Relaxed structures: Li3Ba2TaN4

Films of Li3Ba2TaN4 with (001) faces were cut to different thicknesses. Each has the bulk's composition, and bare surfaces. The in-plane lattice was held at the bulk's, and all atoms relaxed.

Li3Ba2TaN4 (C2/c), relaxed in PBEsol (Quantum ESPRESSO):
{"group": "C2/c", "cell": {"a": 11.216, "b": 5.605, "c": 10.97, "beta": 118.97}, "sites": [["Ba", "8f", 0.1542, 0.2877, 0.1134], ["Li", "4e", 0, 0.1227, 0.25], ["Li", "8f", 0.1731, 0.2001, 0.5382], ["N", "8f", 0.0753, 0.1545, 0.6596], ["N", "8f", 0.1397, 0.4324, 0.3867], ["Ta", "4e", 0, 0.3587, 0.75]]}

The (001) surface of Li3Ba2TaN4 (C2/c), 4.8 Å film, relaxed in HSE06 (VASP):
10
Lattice="6.282 -0.0188 0 -2.5192 5.0493 0 0 0 17.0816" pbc="T T F"
Ba 4.684 0.452 6.639
N 0.88 0.276 7.213
Li 3.961 3.468 7.699
N 1.861 3.489 8.293
Ta 0.964 1.68 8.541
Li -0.308 4.231 8.541
N -1.02 2.052 8.788
Li 4.015 0.342 9.383
N 2.137 0.903 9.868
Ba 3.471 3 10.443

The (001) surface of Li3Ba2TaN4 (C2/c), 4.8 Å film, relaxed in PBEsol (Quantum ESPRESSO):
10
Lattice="6.2692 -0.0042 0 -2.5024 5.0156 0 0 0 17.0816" pbc="T T F"
Ba 4.66 0.472 6.641
N 0.876 0.264 7.213
Li 3.957 3.447 7.686
N 1.868 3.48 8.292
Ta 0.967 1.672 8.541
Li -0.297 4.204 8.541
N 5.25 2.035 8.79
Li 4.02 0.346 9.395
N 2.146 0.897 9.869
Ba 3.471 3.011 10.44

The (001) surface of Li3Ba2TaN4 (C2/c), 4.8 Å film, relaxed in r2SCAN (VASP):
10
Lattice="6.3 -0.0123 0 -2.5212 5.0533 0 0 0 17.0816" pbc="T T F"
Ba 4.684 0.46 6.623
N 0.885 0.266 7.213
Li 3.968 3.475 7.696
N 1.869 3.497 8.287
Ta 0.97 1.681 8.541
Li -0.304 4.235 8.541
N -1.022 2.055 8.794
Li 4.034 0.352 9.386
N 2.151 0.898 9.869
Ba 3.491 3.021 10.458

The (001) surface of Li3Ba2TaN4 (C2/c), 9.6 Å film, relaxed in HSE06 (VASP):
20
Lattice="6.282 -0.0188 0 -2.5192 5.0493 0 0 0 21.8698" pbc="T T F"
Ba 2.553 4.786 6.603
N -1.274 4.47 7.311
Li 4.313 2.591 7.577
N 2.257 2.674 7.873
Li 0.163 3.368 8.148
Ta 1.35 1.008 8.428
N -0.565 1.461 8.688
Li 4.069 0.412 9.97
N 2.069 0.47 10.144
Ba 3.797 3.417 10.156
Ba 0.466 1.863 11.714
N 2.195 4.81 11.726
Li 0.194 4.868 11.9
N -1.454 3.838 13.181
Ta 2.913 4.273 13.442
Li 4.1 1.912 13.722
N 2.007 2.606 13.997
Li -0.05 2.689 14.293
N 5.537 0.811 14.558
Ba 1.71 0.494 15.267

The (001) surface of Li3Ba2TaN4 (C2/c), 9.6 Å film, relaxed in PBEsol (Quantum ESPRESSO):
20
Lattice="6.2692 -0.0042 0 -2.5024 5.0156 0 0 0 21.8698" pbc="T T F"
Ba 2.515 4.773 6.624
N -1.278 4.441 7.287
Li 4.305 2.59 7.582
N 2.257 2.675 7.934
Li 0.156 3.388 8.239
Ta 1.337 0.992 8.43
N -0.578 1.444 8.71
Li 4.062 0.428 9.955
N 2.056 0.367 10.126
Ba 3.793 3.403 10.184
Ba 0.473 1.858 11.686
N 2.211 4.894 11.744
Li 0.205 4.833 11.914
N -1.424 3.821 13.16
Ta 2.93 4.269 13.44
Li 4.111 1.873 13.631
N 2.01 2.586 13.935
Li -0.038 2.67 14.288
N 5.545 0.82 14.583
Ba 1.752 0.488 15.246

The (001) surface of Li3Ba2TaN4 (C2/c), 9.6 Å film, relaxed in r2SCAN (VASP):
20
Lattice="6.3 -0.0123 0 -2.5212 5.0533 0 0 0 21.8698" pbc="T T F"
Ba 2.532 4.785 6.587
N -1.282 4.46 7.291
Li 4.322 2.589 7.568
N 2.262 2.671 7.876
Li 0.156 3.375 8.173
Ta 1.347 0.995 8.415
N -0.573 1.456 8.698
Li 4.087 0.431 9.968
N 2.078 0.426 10.127
Ba 3.806 3.421 10.167
Ba 0.475 1.871 11.703
N 2.203 4.865 11.743
Li 0.194 4.861 11.902
N -1.446 3.847 13.172
Ta 2.934 4.297 13.455
Li 4.125 1.917 13.697
N 2.019 2.621 13.994
Li -0.041 2.702 14.302
N 5.563 0.832 14.579
Ba 1.749 0.506 15.283

The (001) surface of Li3Ba2TaN4 (C2/c), 14.4 Å film, relaxed in HSE06 (VASP):
30
Lattice="6.282 -0.0188 0 -2.5192 5.0493 0 0 0 26.658" pbc="T T F"
Li 3.421 3.503 6.747
Ba 4.123 0.53 7.277
N -1.687 4.811 7.372
N 1.748 3.012 7.61
Li -0.338 3.556 8.105
Ta 1.062 1.355 8.451
N -0.71 1.749 9.192
N 2.282 0.919 9.894
Ba 3.543 3.537 9.871
Li 4.18 0.817 10.484
Li -0.026 4.616 11.358
Ba 0.648 1.84 11.969
N 1.853 4.633 12.016
N -1.456 3.554 12.477
Li 4.33 1.533 13.329
Ta 3.118 3.963 13.329
N 2.433 2.341 14.181
N 5.862 0.327 14.642
Ba 0.017 4.678 14.689
Li 0.724 1.837 15.3
Li 4.993 1.222 16.174
N -0.23 2.819 16.764
Ba 3.203 3.367 16.787
N 3.426 0.659 17.466
Ta 0.156 4.056 18.207
Li 1.759 1.449 18.553
N -1.581 4.505 19.048
N 1.567 3.282 19.286
Ba 5.256 1.096 19.381
Li 3.303 3.444 19.911

The (001) surface of Li3Ba2TaN4 (C2/c), 14.4 Å film, relaxed in PBEsol (Quantum ESPRESSO):
30
Lattice="6.2692 -0.0042 0 -2.5024 5.0156 0 0 0 26.658" pbc="T T F"
Li 3.347 3.514 6.713
Ba 4.125 0.61 7.394
N -1.792 4.809 7.425
N 1.708 3.038 7.638
Li -0.347 3.617 8.184
Ta 1.045 1.381 8.492
N -0.682 1.8 9.317
N 2.331 0.887 9.87
Ba 3.496 3.554 9.872
Li 4.186 0.891 10.611
Li 0.01 4.456 11.25
Ba 0.714 1.745 12.018
N 1.85 4.543 12.04
N -1.428 3.442 12.442
Li 4.361 1.463 13.329
Ta 3.154 3.882 13.329
N 2.494 2.267 14.216
N 5.912 0.305 14.618
Ba 0.059 4.55 14.64
Li 0.819 1.727 15.408
Li 4.922 1.258 16.047
N -0.228 2.743 16.788
Ba 3.21 3.411 16.786
N 3.357 0.683 17.341
Ta 0.151 4.067 18.166
Li 1.704 1.508 18.474
N -1.571 4.534 19.02
N 1.621 3.379 19.233
Ba 5.184 1.138 19.264
Li 3.331 3.506 19.945

The (001) surface of Li3Ba2TaN4 (C2/c), 14.4 Å film, relaxed in r2SCAN (VASP):
30
Lattice="6.3 -0.0123 0 -2.5212 5.0533 0 0 0 26.658" pbc="T T F"
Li 3.397 3.524 6.698
Ba 4.102 0.555 7.274
N -1.711 4.806 7.359
N 1.731 3.02 7.6
Li -0.346 3.567 8.12
Ta 1.049 1.352 8.44
N -0.717 1.748 9.207
N 2.293 0.896 9.869
Ba 3.533 3.55 9.856
Li 4.187 0.831 10.498
Li -0.019 4.587 11.33
Ba 0.662 1.816 11.976
N 1.856 4.636 12.022
N -1.455 3.542 12.465
Li 4.352 1.525 13.329
Ta 3.136 3.961 13.329
N 2.453 2.336 14.193
N 5.888 0.337 14.636
Ba 0.038 4.66 14.682
Li 0.754 1.818 15.328
Li 5.005 1.239 16.16
N -0.208 2.804 16.789
Ba 3.226 3.397 16.802
N 3.443 0.668 17.451
Ta 0.176 4.072 18.218
Li 1.766 1.466 18.538
N -1.567 4.53 19.058
N 1.597 3.301 19.299
Ba 5.277 1.141 19.384
Li 3.329 3.49 19.96

The (001) surface of Li3Ba2TaN4 (C2/c), 19.2 Å film, relaxed in HSE06 (VASP):
40
Lattice="6.282 -0.0188 0 -2.5192 5.0493 0 0 0 31.4462" pbc="T T F"
Li 3.408 3.454 6.717
Ba 4.123 0.483 7.261
N -1.703 4.763 7.349
N 1.743 2.961 7.587
Li -0.346 3.51 8.089
Ta 1.058 1.305 8.428
N -0.711 1.702 9.171
Ba 3.541 3.489 9.848
N 2.283 0.858 9.866
Li 4.178 0.776 10.464
Li -0.01 4.552 11.333
Ba 0.656 1.768 11.949
N 1.869 4.61 12.015
N -1.448 3.478 12.436
Li 4.31 1.454 13.252
Ta 3.139 3.892 13.309
N 2.446 2.264 14.133
N 5.917 0.212 14.657
Ba 0.049 4.6 14.653
Li 0.767 1.736 15.285
Li 5.006 1.145 16.161
N -0.144 2.669 16.789
Ba 3.204 3.329 16.793
N 3.327 0.616 17.313
Ta 0.115 4.037 18.137
Li 1.464 1.426 18.194
N -1.58 4.471 19.01
N 1.385 3.319 19.431
Ba 5.118 1.113 19.497
Li 3.264 3.377 20.113
Li 1.595 2.105 20.982
N 3.491 2.022 21.58
Ba -0.287 4.441 21.598
N 0.202 1.197 22.275
Ta 4.715 1.576 23.018
Li 3.6 4.42 23.357
N 1.511 4.968 23.859
N -1.325 3.186 24.097
Ba 1.65 2.397 24.185
Li -0.154 4.476 24.729

The (001) surface of Li3Ba2TaN4 (C2/c), 19.2 Å film, relaxed in PBEsol (Quantum ESPRESSO):
40
Lattice="6.2692 -0.0042 0 -2.5024 5.0156 0 0 0 31.4462" pbc="T T F"
Li 3.375 3.463 6.709
Ba 4.15 0.558 7.384
N -1.761 4.757 7.416
N 1.734 2.987 7.631
Li -0.321 3.565 8.178
Ta 1.071 1.329 8.483
N -0.656 1.747 9.308
N 2.354 0.836 9.865
Ba 3.523 3.504 9.869
Li 4.21 0.841 10.604
Li 0.036 4.409 11.249
Ba 0.733 1.694 12.002
N 1.877 4.5 12.036
N -1.404 3.393 12.44
Li 4.385 1.414 13.329
Ta 3.174 3.829 13.327
N 2.503 2.214 14.195
N 5.916 0.236 14.637
Ba 0.09 4.506 14.625
Li 0.831 1.667 15.36
Li 4.937 1.211 16.086
N -0.148 2.641 16.809
Ba 3.176 3.387 16.821
N 3.265 0.664 17.251
Li 1.383 1.464 18.117
Ta 0.091 4.064 18.119
N -1.599 4.505 19.006
Ba 5.035 1.184 19.444
N 1.389 3.393 19.411
Li 3.23 3.484 20.197
Li 1.558 2.037 20.843
N 3.414 2.042 21.582
Ba -0.257 4.39 21.577
N 0.155 1.135 22.138
Ta 4.697 1.549 22.963
Li 3.587 4.329 23.268
N 1.531 4.906 23.815
N -1.242 3.141 24.03
Ba 1.618 2.32 24.063
Li -0.11 4.43 24.737

The (001) surface of Li3Ba2TaN4 (C2/c), 19.2 Å film, relaxed in r2SCAN (VASP):
40
Lattice="6.3 -0.0123 0 -2.5212 5.0533 0 0 0 31.4462" pbc="T T F"
Li 3.416 3.465 6.668
Ba 4.116 0.5 7.223
N -1.702 4.762 7.318
N 1.743 2.973 7.563
Li -0.342 3.527 8.085
Ta 1.056 1.306 8.4
N -0.714 1.702 9.16
N 2.293 0.844 9.834
Ba 3.539 3.503 9.822
Li 4.19 0.784 10.449
Li -0.012 4.542 11.301
Ba 0.66 1.757 11.94
N 1.864 4.616 12.004
N -1.455 3.477 12.417
Li 4.32 1.458 13.244
Ta 3.146 3.9 13.298
N 2.454 2.269 14.137
N 5.926 0.233 14.64
Ba 0.056 4.594 14.643
Li 0.778 1.731 15.296
Li 5.015 1.159 16.151
N -0.133 2.657 16.806
Ba 3.215 3.349 16.803
N 3.339 0.622 17.31
Ta 0.126 4.044 18.148
Li 1.473 1.432 18.203
N -1.574 4.479 19.029
N 1.407 3.327 19.442
Ba 5.133 1.133 19.506
Li 3.284 3.402 20.145
Li 1.603 2.106 20.998
N 3.5 2.046 21.612
Ba -0.268 4.44 21.624
N 0.207 1.2 22.286
Ta 4.737 1.584 23.046
Li 3.614 4.417 23.361
N 1.528 4.97 23.883
N -1.326 3.194 24.129
Ba 1.677 2.39 24.223
Li -0.145 4.479 24.778
